Relaxed structures: Y2GaInN4

Films of Y2GaInN4 with (11-20) faces were cut to different thicknesses. Each has the bulk's composition, and bare surfaces. The in-plane lattice was held at the bulk's, and all atoms relaxed.

Y2GaInN4 (R-3m), relaxed in r2SCAN:
{"group": "R-3m", "cell": {"a": 3.355, "c": 31.468}, "sites": [["Ga", "3a", 0, 0, 0], ["In", "3b", 0, 0, 0.5], ["N", "6c", 0, 0, 0.1242], ["N", "6c", 0, 0, 0.37], ["Y", "6c", 0, 0, 0.253]]}

Y2GaInN4 (R-3m), relaxed in PBEsol:
{"group": "R-3m", "cell": {"a": 3.345, "c": 31.187}, "sites": [["Ga", "3a", 0, 0, 0], ["In", "3b", 0, 0, 0.5], ["N", "6c", 0, 0, 0.1239], ["N", "6c", 0, 0, 0.3702], ["Y", "6c", 0, 0, 0.253]]}

The (11-20) surface of Y2GaInN4 (R-3m), 5.0 Å film, relaxed in r2SCAN:
24
Lattice="10.6668 0.0118 0 -1.0614 5.7129 0 0 0 16.3455" pbc="T T F"
Y 2.379 1.717 6.462
N 6.227 1.985 6.53
N 3.378 3.74 6.53
Y 7.226 4.008 6.462
In 5.333 0.006 6.605
N 9.601 1.065 6.635
N 0.005 4.659 6.635
Ga -0.531 2.856 6.796
Ga 0 0 8.173
N 3.705 0.846 8.173
Y 7.908 1.284 8.173
N 1.146 2.146 8.173
In 4.803 2.862 8.173
N 8.46 3.578 8.173
Y 1.698 4.441 8.173
N 5.901 4.878 8.173
Ga -0.531 2.856 9.55
In 5.333 0.006 9.74
N 9.601 1.065 9.71
N 0.005 4.659 9.71
N 6.227 1.985 9.816
N 3.378 3.74 9.816
Y 2.379 1.717 9.884
Y 7.226 4.008 9.884

The (11-20) surface of Y2GaInN4 (R-3m), 5.0 Å film, relaxed in PBEsol:
24
Lattice="10.5735 -0.0001 0 -1.0585 5.697 0 0 0 16.3455" pbc="T T F"
Y 2.358 1.694 6.472
N 6.178 1.982 6.528
N 3.337 3.715 6.528
Y 7.157 4.003 6.472
In 5.287 0 6.604
N 9.514 1.04 6.636
N 0.001 4.657 6.636
Ga -0.529 2.848 6.796
Ga 0 0 8.173
N 3.657 0.831 8.173
Y 7.83 1.28 8.173
N 1.13 2.138 8.173
In 4.758 2.848 8.173
N 8.385 3.559 8.173
Y 1.686 4.417 8.173
N 5.858 4.866 8.173
Ga -0.529 2.848 9.55
In 5.287 0 9.742
N 9.514 1.04 9.71
N 0.001 4.657 9.71
N 6.178 1.982 9.818
N 3.337 3.715 9.818
Y 2.358 1.694 9.873
Y 7.157 4.003 9.873

The (11-20) surface of Y2GaInN4 (R-3m), 6.7 Å film, relaxed in r2SCAN:
32
Lattice="10.6668 0.0118 0 -1.0614 5.7129 0 0 0 18.0182" pbc="T T F"
Y 2.544 1.647 6.364
Y 7.062 4.078 6.364
N 9.344 1.071 6.454
N 0.261 4.654 6.454
N 6.218 2.019 6.563
N 3.388 3.706 6.563
In 5.333 0.006 6.684
Ga -0.531 2.856 6.939
Ga 0 0 7.165
N 1.039 2.032 7.851
N 8.566 3.692 7.851
N 3.78 0.779 8.076
Y 7.884 1.403 8.149
In 4.803 2.862 8.083
Y 1.722 4.322 8.149
N 5.825 4.945 8.076
In 5.333 0.006 9.935
Y 2.252 1.466 9.869
N 6.356 2.089 9.942
N 3.249 3.636 9.942
Y 7.353 4.259 9.869
N 9.097 0.836 10.168
N 0.508 4.889 10.168
Ga -0.531 2.856 10.854
Ga 0 0 11.079
In 4.803 2.862 11.334
N 3.918 0.849 11.456
N 5.687 4.876 11.456
N 0.792 1.798 11.564
N 8.814 3.927 11.564
Y 7.592 1.221 11.654
Y 2.013 4.504 11.654

The (11-20) surface of Y2GaInN4 (R-3m), 6.7 Å film, relaxed in PBEsol:
32
Lattice="10.5735 -0.0001 0 -1.0585 5.697 0 0 0 18.0182" pbc="T T F"
Y 2.516 1.61 6.384
Y 7 4.087 6.384
N 9.254 1.045 6.47
N 0.261 4.652 6.47
N 6.17 2.024 6.556
N 3.345 3.673 6.556
In 5.287 0 6.679
Ga -0.529 2.848 6.934
Ga 0 0 7.238
N 1.028 2.016 7.874
N 8.487 3.681 7.874
N 3.74 0.757 8.081
In 4.758 2.848 8.083
N 5.775 4.94 8.081
Y 7.802 1.409 8.152
Y 1.713 4.288 8.152
In 5.287 0 9.936
Y 2.242 1.44 9.866
N 6.304 2.092 9.938
N 3.211 3.605 9.938
Y 7.273 4.257 9.866
N 9.016 0.833 10.144
N 0.499 4.864 10.144
Ga -0.529 2.848 10.78
Ga 0 0 11.085
In 4.758 2.848 11.339
N 3.875 0.825 11.462
N 0.79 1.803 11.548
N 8.725 3.894 11.548
N 5.64 4.872 11.462
Y 7.529 1.239 11.635
Y 1.986 4.458 11.635

The (11-20) surface of Y2GaInN4 (R-3m), 8.4 Å film, relaxed in r2SCAN:
40
Lattice="10.6668 0.0118 0 -1.0614 5.7129 0 0 0 19.691" pbc="T T F"
N 6.321 1.87 6.313
N 3.284 3.855 6.313
In 5.333 0.006 6.353
Y 1.705 1.11 6.447
Y 7.9 4.615 6.447
N 9.652 1.029 6.64
N -0.047 4.696 6.64
Ga -0.531 2.856 7.137
In 4.803 2.862 7.41
N 3.562 0.862 7.816
N 6.043 4.863 7.816
Y 7.701 1.388 8.035
Y 1.904 4.336 8.035
N 0.893 2.179 8.325
N 8.713 3.545 8.325
Ga 0 0 8.503
In 5.333 0.006 9.845
N 9.348 0.707 9.845
Y 2.605 1.624 9.845
N 6.251 1.899 9.845
Ga -0.531 2.856 9.845
N 3.354 3.826 9.845
Y 7 4.1 9.845
N 0.257 5.017 9.845
Ga 0 0 11.188
N 0.893 2.179 11.366
N 8.713 3.545 11.366
Y 7.701 1.388 11.656
Y 1.904 4.336 11.656
N 3.562 0.862 11.875
N 6.043 4.863 11.875
In 4.803 2.862 12.281
Ga -0.531 2.856 12.554
N 9.652 1.029 13.051
N -0.047 4.696 13.051
Y 1.705 1.11 13.244
Y 7.9 4.615 13.244
In 5.333 0.006 13.338
N 6.321 1.87 13.378
N 3.284 3.855 13.378

The (11-20) surface of Y2GaInN4 (R-3m), 8.4 Å film, relaxed in PBEsol:
40
Lattice="10.5735 -0.0001 0 -1.0585 5.697 0 0 0 19.691" pbc="T T F"
N 6.27 1.866 6.328
N 3.245 3.831 6.328
In 5.287 0 6.368
Y 1.699 1.111 6.467
Y 7.816 4.586 6.467
N 9.567 1.007 6.649
N -0.052 4.69 6.649
Ga -0.529 2.848 7.133
In 4.758 2.848 7.444
N 3.524 0.843 7.832
N 5.991 4.854 7.832
Y 7.635 1.378 8.05
Y 1.88 4.319 8.05
N 0.896 2.168 8.329
N 8.619 3.529 8.329
Ga 0 0 8.496
In 5.287 0 9.845
N 9.255 0.703 9.845
Y 2.588 1.611 9.845
N 6.182 1.904 9.845
Ga -0.529 2.848 9.845
N 3.333 3.793 9.845
Y 6.928 4.086 9.845
N 0.261 4.994 9.845
Ga 0 0 11.195
N 0.896 2.168 11.362
N 8.619 3.529 11.362
Y 7.635 1.378 11.641
Y 1.88 4.319 11.641
N 3.524 0.843 11.859
N 5.991 4.854 11.859
In 4.758 2.848 12.247
Ga -0.529 2.848 12.558
N 9.567 1.007 13.042
N -0.052 4.69 13.042
Y 1.699 1.111 13.224
Y 7.816 4.586 13.224
In 5.287 0 13.323
N 6.27 1.866 13.363
N 3.245 3.831 13.363
